Relaxed structures: La3YPt8

In La3YPt8, one La atom in 9 (next to 4 La and 12 Pt) was replaced by Ca, Ba or Hf. All runs used one cell of 36 atoms, in which the atoms and the lattice relaxed.

Ca substituting for La (next to 4 La and 12 Pt) in La3YPt8 (Cm), 1 in 9, relaxed in r2SCAN:
36
Lattice="2.7449 -1.5848 -8.9679 -0.0004 9.5132 -0.0009 8.2388 4.7562 0.0009" pbc="T T T"
Pt 2.746 4.756 -8.417
Pt 8.235 4.756 -8.415
Pt 5.491 9.516 -8.416
Y 2.752 1.579 -7.837
Y 5.501 6.34 -7.837
Y 8.223 11.107 -7.836
Pt 5.495 1.593 -6.214
Pt 4.119 3.964 -6.211
Pt 6.86 3.957 -6.214
Pt 9.616 3.964 -6.212
Pt 2.746 6.341 -6.209
Pt 8.233 6.347 -6.214
Pt 4.112 8.722 -6.214
Pt 6.868 8.716 -6.213
Pt 9.612 8.72 -6.208
La 2.747 1.643 -4.481
La 5.442 6.313 -4.481
La 8.286 11.071 -4.482
Pt 5.49 3.173 -3.935
Pt 2.747 7.927 -3.935
Pt 8.24 7.927 -3.934
Ca 2.745 4.757 -3.377
La 8.24 4.758 -3.407
La 5.491 9.511 -3.407
Pt 1.364 2.389 -1.667
Pt 4.128 2.389 -1.668
Pt 5.488 4.744 -1.668
Pt 1.386 7.138 -1.67
Pt 4.105 7.137 -1.667
Pt 6.873 7.14 -1.662
Pt 2.745 9.504 -1.663
Pt 8.243 9.5 -1.669
Pt 6.857 11.896 -1.666
La 2.738 4.761 -0.055
La 5.5 9.519 -0.016
La 8.237 14.26 -0.016

Ca substituting for La (next to 4 La and 12 Pt) in La3YPt8 (Cm), 1 in 9, relaxed in PBEsol:
36
Lattice="2.7216 -1.5713 -8.8909 -0.0001 9.4325 -0.0008 8.1689 4.7162 0.0008" pbc="T T T"
Pt 2.723 4.716 -8.345
Pt 8.166 4.716 -8.344
Pt 5.445 9.435 -8.345
Y 2.727 1.568 -7.772
Y 5.452 6.287 -7.772
Y 8.157 11.011 -7.77
Pt 5.449 1.579 -6.157
Pt 4.085 3.93 -6.155
Pt 6.803 3.925 -6.157
Pt 9.534 3.931 -6.155
Pt 2.723 6.289 -6.154
Pt 8.164 6.293 -6.156
Pt 4.078 8.648 -6.157
Pt 6.809 8.643 -6.155
Pt 9.53 8.646 -6.153
La 2.723 1.62 -4.442
La 5.405 6.264 -4.442
La 8.207 10.982 -4.442
Pt 5.444 3.145 -3.902
Pt 2.723 7.861 -3.902
Pt 8.169 7.86 -3.901
Ca 2.722 4.717 -3.352
La 8.17 4.718 -3.373
La 5.445 9.431 -3.374
Pt 1.353 2.367 -1.656
Pt 4.092 2.367 -1.656
Pt 5.443 4.705 -1.656
Pt 1.372 7.078 -1.658
Pt 4.072 7.077 -1.656
Pt 6.814 7.079 -1.652
Pt 2.722 9.425 -1.653
Pt 8.171 9.422 -1.657
Pt 6.8 11.795 -1.655
La 2.717 4.72 -0.052
La 8.168 4.709 -0.018
La 5.452 9.437 -0.019

Ba substituting for La (next to 4 La and 12 Pt) in La3YPt8 (Cm), 1 in 9, relaxed in r2SCAN:
36
Lattice="2.755 -1.5906 -9.0016 -0.0008 9.544 -0.0003 8.2657 4.7713 0.0003" pbc="T T T"
Pt 2.75 4.775 -8.456
Pt 8.269 4.772 -8.442
Pt 5.511 9.54 -8.443
Y 2.764 1.579 -7.866
Y 5.524 6.361 -7.866
Y 8.244 11.146 -7.868
Pt 4.155 3.964 -6.296
Pt 2.756 6.385 -6.283
Pt 9.624 8.735 -6.283
Pt 5.526 1.594 -6.247
Pt 6.892 3.961 -6.247
Pt 9.65 3.99 -6.232
Pt 8.247 6.361 -6.235
Pt 6.879 8.736 -6.232
Pt 4.123 8.765 -6.235
La 2.756 1.638 -4.511
La 5.469 6.338 -4.511
La 8.304 11.111 -4.515
Pt 5.564 3.15 -3.956
Pt 8.209 7.916 -3.95
Pt 2.758 8.02 -3.951
Ba 2.754 4.773 -3.397
La 8.265 4.77 -3.419
La 5.511 9.545 -3.419
Pt 6.887 7.155 -1.664
Pt 2.756 9.546 -1.664
Pt 6.889 11.929 -1.673
Pt 1.337 2.359 -1.641
Pt 4.173 2.361 -1.642
Pt 5.552 4.749 -1.642
Pt 1.374 7.207 -1.648
Pt 4.135 7.206 -1.641
Pt 8.222 9.521 -1.648
La 2.751 4.774 -0.051
La -0.001 9.54 -0.002
La 5.513 9.545 -0.001

Ba substituting for La (next to 4 La and 12 Pt) in La3YPt8 (Cm), 1 in 9, relaxed in PBEsol:
36
Lattice="2.7304 -1.5764 -8.9188 -0.0008 9.4596 -0.0005 8.1926 4.7291 0.0005" pbc="T T T"
Pt 2.726 4.732 -8.379
Pt 8.195 4.73 -8.367
Pt 5.462 9.457 -8.367
Y 2.738 1.566 -7.793
Y 5.474 6.305 -7.793
Y 8.172 11.047 -7.794
Pt 5.476 1.58 -6.184
Pt 4.116 3.93 -6.227
Pt 6.831 3.927 -6.184
Pt 9.564 3.953 -6.172
Pt 2.731 6.327 -6.216
Pt 8.176 6.306 -6.174
Pt 4.087 8.685 -6.175
Pt 6.819 8.659 -6.172
Pt 9.54 8.66 -6.216
La 2.731 1.624 -4.462
La 5.42 6.282 -4.462
La 8.232 11.013 -4.465
Pt 5.509 3.126 -3.92
Pt 2.733 7.942 -3.915
Pt 8.142 7.851 -3.915
Ba 2.73 4.73 -3.367
La 8.192 4.728 -3.387
La 5.462 9.46 -3.388
Pt 6.826 7.093 -1.652
Pt 2.731 9.46 -1.652
Pt 6.827 11.824 -1.661
Pt 1.33 2.342 -1.634
Pt 4.131 2.343 -1.635
Pt 5.498 4.71 -1.635
Pt 1.363 7.137 -1.641
Pt 4.098 7.137 -1.634
Pt 8.154 9.44 -1.64
La 2.726 4.732 -0.055
La 5.464 9.461 -0.007
La 8.192 14.185 -0.007

Hf substituting for La (next to 4 La and 12 Pt) in La3YPt8 (Cm), 1 in 9, relaxed in r2SCAN:
36
Lattice="2.7493 -1.5873 -8.9529 0.003 9.5084 0.0037 8.233 4.7568 -0.0037" pbc="T T T"
La 10.972 3.18 -8.952
La 8.224 7.922 -8.949
Pt 2.67 4.795 -8.409
Pt 8.281 4.765 -8.381
Pt 5.505 9.46 -8.377
Y 2.78 1.62 -7.824
Y 5.475 6.288 -7.824
Y 8.21 11.107 -7.827
Pt 5.471 1.594 -6.201
Pt 9.604 3.926 -6.162
Pt 4.114 3.962 -6.239
Pt 6.843 3.971 -6.201
Pt 8.264 6.345 -6.172
Pt 4.129 8.685 -6.169
Pt 6.893 8.734 -6.159
Pt 9.631 8.718 -6.154
Pt 2.757 6.314 -6.15
La 2.739 1.502 -4.466
La 5.557 6.382 -4.466
La 8.193 11.117 -4.459
Pt 5.307 3.273 -3.931
Pt 2.755 7.748 -3.886
Pt 8.388 8.002 -3.889
Hf 2.779 4.733 -3.807
La 8.225 4.749 -3.359
La 5.491 9.516 -3.355
Pt 4.095 2.402 -1.652
Pt 5.455 4.759 -1.652
Pt 6.863 7.143 -1.706
Pt 2.737 9.499 -1.702
Pt 6.832 11.903 -1.733
Pt 1.362 2.392 -1.614
Pt 1.373 7.129 -1.631
Pt 4.097 7.131 -1.614
Pt 8.234 9.509 -1.635
La 2.737 4.757 -0.183

Hf substituting for La (next to 4 La and 12 Pt) in La3YPt8 (Cm), 1 in 9, relaxed in PBEsol:
36
Lattice="2.7219 -1.5715 -8.8702 -0.0003 9.4194 0.0016 8.1576 4.7095 -0.0016" pbc="T T T"
Pt 2.687 4.725 -8.32
Pt 8.178 4.716 -8.318
Pt 5.44 9.394 -8.316
Y 2.734 1.596 -7.759
Y 5.421 6.249 -7.759
Y 8.149 10.991 -7.758
Pt 5.414 1.579 -6.143
Pt 4.062 3.931 -6.118
Pt 6.775 3.937 -6.143
Pt 9.512 3.896 -6.123
Pt 2.718 6.258 -6.087
Pt 8.181 6.287 -6.124
Pt 4.081 8.606 -6.123
Pt 6.817 8.649 -6.121
Pt 9.533 8.642 -6.089
La 2.717 1.516 -4.431
La 5.481 6.304 -4.431
La 8.111 11.013 -4.427
Pt 5.327 3.201 -3.89
Pt 2.715 7.729 -3.871
Pt 8.258 7.908 -3.873
Hf 2.721 4.705 -3.615
La 8.154 4.709 -3.336
La 5.434 9.418 -3.334
Pt 4.058 2.38 -1.656
Pt 5.403 4.71 -1.656
Pt 6.806 7.073 -1.675
Pt 2.713 9.404 -1.673
Pt 6.774 11.785 -1.677
Pt 1.365 2.379 -1.643
Pt 1.367 7.044 -1.641
Pt 4.058 7.043 -1.643
Pt 8.177 9.418 -1.643
La 2.716 4.708 -0.113
La 8.151 4.714 -0.012
La 5.429 9.419 -0.01
